Relaxed structures: C4H10

Hydrostatic pressure was applied to C4H10. The atoms and the lattice relaxed at each pressure.

C4H10 (P21/c), relaxed in HSE06+D3 (VASP):
{"group": "P2_1/c", "cell": {"a": 5.622, "b": 5.116, "c": 7.8, "beta": 105.12}, "sites": [["C", "4e", 0.1308, 0.5149, 0.558], ["C", "4e", 0.2723, 0.2409, 0.0913], ["H", "4e", 0.1248, 0.6025, 0.685], ["H", "4e", 0.1796, 0.1161, 0.6554], ["H", "4e", 0.2304, 0.6551, 0.4964], ["H", "4e", 0.2898, 0.1724, 0.4672], ["H", "4e", 0.4578, 0.2125, 0.1767]]}

C4H10 (P21/c), relaxed in rVV10 (our DFT code):
{"group": "P2_1/c", "cell": {"a": 5.6, "b": 5.074, "c": 7.617, "beta": 105.04}, "sites": [["C", "4e", 0.133, 0.5153, 0.5586], ["C", "4e", 0.2749, 0.2456, 0.0937], ["H", "4e", 0.1292, 0.6066, 0.6895], ["H", "4e", 0.18, 0.111, 0.6603], ["H", "4e", 0.2327, 0.6556, 0.4928], ["H", "4e", 0.2915, 0.1652, 0.4658], ["H", "4e", 0.4626, 0.2179, 0.1814]]}

C4H10 (P21/c), relaxed in r2SCAN+D3(BJ) (our DFT code):
{"group": "P2_1/c", "cell": {"a": 5.63, "b": 5.07, "c": 7.659, "beta": 105.74}, "sites": [["C", "4e", 0.1317, 0.5157, 0.5593], ["C", "4e", 0.2731, 0.2433, 0.094], ["H", "4e", 0.1271, 0.605, 0.6887], ["H", "4e", 0.1787, 0.1126, 0.6575], ["H", "4e", 0.23, 0.6566, 0.4958], ["H", "4e", 0.2905, 0.1703, 0.4674], ["H", "4e", 0.4587, 0.2162, 0.1832]]}

C4H10 (P21/c), at 1 GPa, relaxed in HSE06+D3 (VASP):
{"group": "P2_1/c", "cell": {"a": 5.486, "b": 4.976, "c": 7.466, "beta": 104.76}, "sites": [["C", "4e", 0.134, 0.514, 0.5594], ["C", "4e", 0.2753, 0.2496, 0.5942], ["H", "4e", 0.1295, 0.6061, 0.6918], ["H", "4e", 0.1778, 0.1044, 0.6607], ["H", "4e", 0.2371, 0.6554, 0.4938], ["H", "4e", 0.2938, 0.1596, 0.4651], ["H", "4e", 0.4645, 0.2237, 0.1837]]}

C4H10 (P21/c), at 1 GPa, relaxed in rVV10 (our DFT code):
{"group": "P2_1/c", "cell": {"a": 5.481, "b": 4.943, "c": 7.364, "beta": 104.39}, "sites": [["C", "4e", 0.1351, 0.5158, 0.5597], ["C", "4e", 0.2794, 0.2484, 0.595], ["H", "4e", 0.1302, 0.6094, 0.6948], ["H", "4e", 0.1816, 0.1008, 0.6632], ["H", "4e", 0.2371, 0.6599, 0.4914], ["H", "4e", 0.2983, 0.1579, 0.4629], ["H", "4e", 0.4695, 0.2232, 0.1854]]}

C4H10 (P21/c), at 1 GPa, relaxed in r2SCAN+D3(BJ) (our DFT code):
{"group": "P2_1/c", "cell": {"a": 5.479, "b": 4.928, "c": 7.357, "beta": 104.93}, "sites": [["C", "4e", 0.1345, 0.5156, 0.5604], ["C", "4e", 0.2775, 0.2486, 0.5958], ["H", "4e", 0.1295, 0.6086, 0.6946], ["H", "4e", 0.1789, 0.1011, 0.6616], ["H", "4e", 0.2363, 0.6591, 0.4934], ["H", "4e", 0.297, 0.1599, 0.4645], ["H", "4e", 0.4664, 0.2245, 0.188]]}

C4H10 (P21/c), at 2 GPa, relaxed in HSE06+D3 (VASP):
{"group": "P2_1/c", "cell": {"a": 5.388, "b": 4.892, "c": 7.271, "beta": 104.38}, "sites": [["C", "4e", 0.1362, 0.5133, 0.5601], ["C", "4e", 0.277, 0.2433, 0.5957], ["H", "4e", 0.1324, 0.6086, 0.6956], ["H", "4e", 0.1751, 0.0969, 0.663], ["H", "4e", 0.2421, 0.6551, 0.4917], ["H", "4e", 0.297, 0.1519, 0.4635], ["H", "4e", 0.4684, 0.2316, 0.1881]]}

C4H10 (P21/c), at 2 GPa, relaxed in rVV10 (our DFT code):
{"group": "P2_1/c", "cell": {"a": 5.398, "b": 4.864, "c": 7.202, "beta": 104.0}, "sites": [["C", "4e", 0.1368, 0.5154, 0.5604], ["C", "4e", 0.2812, 0.243, 0.5961], ["H", "4e", 0.1319, 0.6112, 0.6982], ["H", "4e", 0.1804, 0.0937, 0.6655], ["H", "4e", 0.2412, 0.6606, 0.4901], ["H", "4e", 0.3014, 0.1511, 0.4615], ["H", "4e", 0.4732, 0.2293, 0.1886]]}

C4H10 (P21/c), at 2 GPa, relaxed in r2SCAN+D3(BJ) (our DFT code):
{"group": "P2_1/c", "cell": {"a": 5.385, "b": 4.846, "c": 7.179, "beta": 104.45}, "sites": [["C", "4e", 0.1366, 0.5148, 0.5609], ["C", "4e", 0.279, 0.2423, 0.5972], ["H", "4e", 0.1321, 0.6111, 0.6979], ["H", "4e", 0.1765, 0.0937, 0.6643], ["H", "4e", 0.2412, 0.6586, 0.4912], ["H", "4e", 0.2997, 0.1516, 0.463], ["H", "4e", 0.4701, 0.232, 0.1914]]}

C4H10 (P21/c), at 3 GPa, relaxed in HSE06+D3 (VASP):
{"group": "P2_1/c", "cell": {"a": 5.318, "b": 4.825, "c": 7.123, "beta": 104.06}, "sites": [["C", "4e", 0.1378, 0.5129, 0.5604], ["C", "4e", 0.2781, 0.2385, 0.597], ["H", "4e", 0.1347, 0.611, 0.6983], ["H", "4e", 0.1732, 0.0912, 0.6653], ["H", "4e", 0.2457, 0.6547, 0.4897], ["H", "4e", 0.2991, 0.1455, 0.4625], ["H", "4e", 0.4711, 0.2374, 0.1913]]}

C4H10 (P21/c), at 3 GPa, relaxed in rVV10 (our DFT code):
{"group": "P2_1/c", "cell": {"a": 5.337, "b": 4.806, "c": 7.078, "beta": 103.72}, "sites": [["C", "4e", 0.1381, 0.5149, 0.5608], ["C", "4e", 0.2819, 0.2386, 0.5973], ["H", "4e", 0.1337, 0.6132, 0.7006], ["H", "4e", 0.1786, 0.0885, 0.6676], ["H", "4e", 0.2445, 0.6601, 0.4885], ["H", "4e", 0.303, 0.1451, 0.4607], ["H", "4e", 0.4754, 0.2345, 0.1913]]}

C4H10 (P21/c), at 3 GPa, relaxed in r2SCAN+D3(BJ) (our DFT code):
{"group": "P2_1/c", "cell": {"a": 5.315, "b": 4.787, "c": 7.047, "beta": 104.12}, "sites": [["C", "4e", 0.1382, 0.514, 0.5611], ["C", "4e", 0.2795, 0.237, 0.5984], ["H", "4e", 0.1347, 0.6134, 0.7002], ["H", "4e", 0.1737, 0.0882, 0.6665], ["H", "4e", 0.2453, 0.6571, 0.4891], ["H", "4e", 0.3012, 0.1445, 0.4623], ["H", "4e", 0.4722, 0.2385, 0.1945]]}

C4H10 (P21/c), at 4 GPa, relaxed in HSE06+D3 (VASP):
{"group": "P2_1/c", "cell": {"a": 5.258, "b": 4.773, "c": 7.005, "beta": 103.8}, "sites": [["C", "4e", 0.1394, 0.5118, 0.5604], ["C", "4e", 0.2777, 0.2331, 0.5984], ["H", "4e", 0.1382, 0.6136, 0.6999], ["H", "4e", 0.1697, 0.0867, 0.6681], ["H", "4e", 0.2496, 0.652, 0.4869], ["H", "4e", 0.2987, 0.1374, 0.4621], ["H", "4e", 0.4724, 0.2443, 0.1941]]}

C4H10 (P21/c), at 4 GPa, relaxed in rVV10 (our DFT code):
{"group": "P2_1/c", "cell": {"a": 5.287, "b": 4.76, "c": 6.98, "beta": 103.5}, "sites": [["C", "4e", 0.1392, 0.5143, 0.561], ["C", "4e", 0.2823, 0.2347, 0.5982], ["H", "4e", 0.1353, 0.6147, 0.7024], ["H", "4e", 0.1766, 0.0843, 0.6692], ["H", "4e", 0.2474, 0.6593, 0.4871], ["H", "4e", 0.304, 0.14, 0.46], ["H", "4e", 0.477, 0.2392, 0.1936]]}

C4H10 (P21/c), at 4 GPa, relaxed in r2SCAN+D3(BJ) (our DFT code):
{"group": "P2_1/c", "cell": {"a": 5.251, "b": 4.743, "c": 6.945, "beta": 103.84}, "sites": [["C", "4e", 0.1399, 0.512, 0.5609], ["C", "4e", 0.2778, 0.2304, 0.5998], ["H", "4e", 0.1388, 0.6155, 0.7013], ["H", "4e", 0.1681, 0.0836, 0.6692], ["H", "4e", 0.2503, 0.6522, 0.4863], ["H", "4e", 0.2993, 0.1345, 0.4624], ["H", "4e", 0.4723, 0.2476, 0.1972]]}
